Relaxed structures: Zr3Sn

In Zr3Sn, one Sn atom in 8 was replaced by Ge or Sb. All runs used one cell of 32 atoms, in which the atoms and the lattice relaxed.

Ge substituting for Sn in Zr3Sn (Pm-3n), 1 in 8, relaxed in r2SCAN (VASP):
{"group": "Im-3", "cell": {"a": 11.232}, "sites": [["Ge", "2a", 0, 0, 0], ["Sn", "6b", 0, 0, 0.5], ["Sn", "8c", 0.25, 0.25, 0.25], ["Zr", "24g", 0, 0.1234, 0.2445], ["Zr", "24g", 0, 0.3743, 0.2503]]}

Ge substituting for Sn in Zr3Sn (Pm-3n), 1 in 8, relaxed in PBEsol (VASP):
{"group": "Im-3", "cell": {"a": 11.097}, "sites": [["Ge", "2a", 0, 0, 0], ["Sn", "6b", 0, 0, 0.5], ["Sn", "8c", 0.25, 0.25, 0.25], ["Zr", "24g", 0, 0.1233, 0.2449], ["Zr", "24g", 0, 0.3743, 0.2504]]}

Sb substituting for Sn in Zr3Sn (Pm-3n), 1 in 8, relaxed in r2SCAN (VASP):
{"group": "Im-3", "cell": {"a": 11.266}, "sites": [["Sb", "2a", 0, 0, 0], ["Sn", "6b", 0, 0, 0.5], ["Sn", "8c", 0.25, 0.25, 0.25], ["Zr", "24g", 0, 0.1258, 0.2478], ["Zr", "24g", 0, 0.3755, 0.2506]]}

Sb substituting for Sn in Zr3Sn (Pm-3n), 1 in 8, relaxed in PBEsol (VASP):
{"group": "Im-3", "cell": {"a": 11.13}, "sites": [["Sb", "2a", 0, 0, 0], ["Sn", "6b", 0, 0, 0.5], ["Sn", "8c", 0.25, 0.25, 0.25], ["Zr", "24g", 0, 0.1256, 0.2483], ["Zr", "24g", 0, 0.3753, 0.2506]]}
